Computed properties of Ag2CuZn3 (Cmmm)

The starting structure is a calculated one from the Alexandria database (agm005678364).

We optimised the atoms and lattice with plane-wave r2SCAN in our DFT code, keeping the symmetry. For comparison we relaxed it with PBEsol (our DFT code) and the machine-learned potential PET-OMat-S.

Computing times, on virtual CPUs of a shared AMD EPYC server
Method | k-points | One run
r2SCAN (our DFT code) | 8×8×5 | 1.9 min on 1 CPU
r2SCAN (VASP) | 8×8×5 | not given
PBEsol (our DFT code) | 8×8×5 | 63 s on 1 CPU
r2SCAN (our DFT code, second run) | 8×8×5 | 79 s on 1 CPU
HSE06 (our DFT code) | 8×8×5 | 98 s on 12 CPUs
HSE12 (our DFT code) | 8×8×5 | 2.2 min on 12 CPUs
PET-OMat-S | n/a | under 1 s on 1 CPU
One run is the wall time to compute the 12-atom cell from scratch, at fixed geometry with those k-points, plus any analysis of its bands, orbitals and charges, which differs between methods.

The density of states is a broadened average over interpolated bands, and can be 20% or more from the value at the Fermi level itself.

data_Ag2CuZn3
_symmetry_space_group_name_H-M 'Cmmm'
_symmetry_Int_Tables_number 65
_cell_length_a 4.246
_cell_length_b 12.748
_cell_length_c 6.436
_cell_angle_alpha 90
_cell_angle_beta 90
_cell_angle_gamma 90
loop_
_atom_site_label
_atom_site_fract_x
_atom_site_fract_y
_atom_site_fract_z
Cu1 0 0.3408 0
Zn1 0 0.5 0.2404
Zn2 0 0.1761 0.2226
Ag1 0 0 0
Ag2 0 0 0.5
Ag3 0 0.3347 0.5

At 0 K, PBEsol finds no imaginary vibration at the zone centre.

Property | r2SCAN | PBEsol | PET-OMat-S
Formation energy (eV/atom) | −0.040 | −0.063 | −0.053
Volume per atom (Å³) | 14.52 | 14.24 | 15.12
Bulk modulus (GPa) | n/a | 120 | 92
Density of states within 0.4 eV of E_F (states/eV per atom) | 0.23 | 0.24 | n/a
Highest phonon at Γ (cm⁻¹) | n/a | 201 | 188

It has no band gap in r2SCAN. It has none in HSE06 or HSE12 either.